Relaxed structures: Ti4Co7Ge6

One point defect at a time was put into Ti4Co7Ge6: Co vacancy (6-fold site); Ti-on-Co antisite (4-fold site); Ge vacancy. The perfect cell has 34 atoms. Its lattice was held, and the atoms relaxed.

Ti4Co7Ge6 (Im-3m), relaxed in PBEsol:
{"group": "Im-3m", "cell": {"a": 7.56}, "sites": [["Co", "2a", 0, 0, 0], ["Co", "12d", 0, 0.25, 0.5], ["Ge", "12e", 0, 0, 0.3126], ["Ti", "8c", 0.25, 0.25, 0.25]]}

A neutral Co vacancy (6-fold site) in Ti4Co7Ge6 (Im-3m), 34-atom cell, relaxed in PBEsol:
{"group": "Pm-3m", "cell": {"a": 7.56}, "sites": [["Co", "1b", 0.5, 0.5, 0.5], ["Co", "12h", 0, 0.2475, 0.5], ["Ge", "6e", 0, 0, 0.3061], ["Ge", "6f", 0.1858, 0.5, 0.5], ["Ti", "8g", 0.2504, 0.2504, 0.2504]]}

A neutral Ti-on-Co antisite (4-fold site) in Ti4Co7Ge6 (Im-3m), 34-atom cell, spin-polarized, relaxed in PBEsol:
{"group": "P-4m2", "cell": {"a": 7.56, "c": 7.56}, "sites": [["Co", "1a", 0, 0, 0], ["Co", "1b", 0.5, 0.5, 0], ["Co", "1c", 0.5, 0.5, 0.5], ["Co", "2g", 0, 0.5, 0.2473], ["Co", "4j", 0, 0.2475, 0.7515], ["Co", "4k", 0.2495, 0.5, 0.7523], ["Ge", "2g", 0, 0.5, 0.5634], ["Ge", "2g", 0, 0.5, 0.9375], ["Ge", "4j", 0, 0.1978, 0.2412], ["Ge", "4k", 0.3126, 0.5, 0.2496], ["Ti", "1d", 0, 0, 0.5], ["Ti", "4h", 0.2512, 0.2512, 0], ["Ti", "4i", 0.2536, 0.2536, 0.5]]}

A neutral Ge vacancy in Ti4Co7Ge6 (Im-3m), 34-atom cell, relaxed in PBEsol:
{"group": "P4mm", "cell": {"a": 7.56, "c": 7.56}, "sites": [["Co", "1a", 0, 0, 0.0087], ["Co", "1b", 0.5, 0.5, 0.4849], ["Co", "2c", 0, 0.5, 0.2528], ["Co", "2c", 0, 0.5, 0.7502], ["Co", "4e", 0, 0.2459, 0.5049], ["Co", "4f", 0.2494, 0.5, 0.9957], ["Ge", "1a", 0, 0, 0.3191], ["Ge", "1b", 0.5, 0.5, 0.1773], ["Ge", "1b", 0.5, 0.5, 0.8011], ["Ge", "4e", 0, 0.3113, 0.0024], ["Ge", "4f", 0.1893, 0.5, 0.505], ["Ti", "4d", 0.2243, 0.2243, 0.7455], ["Ti", "4d", 0.2538, 0.2538, 0.2503]]}
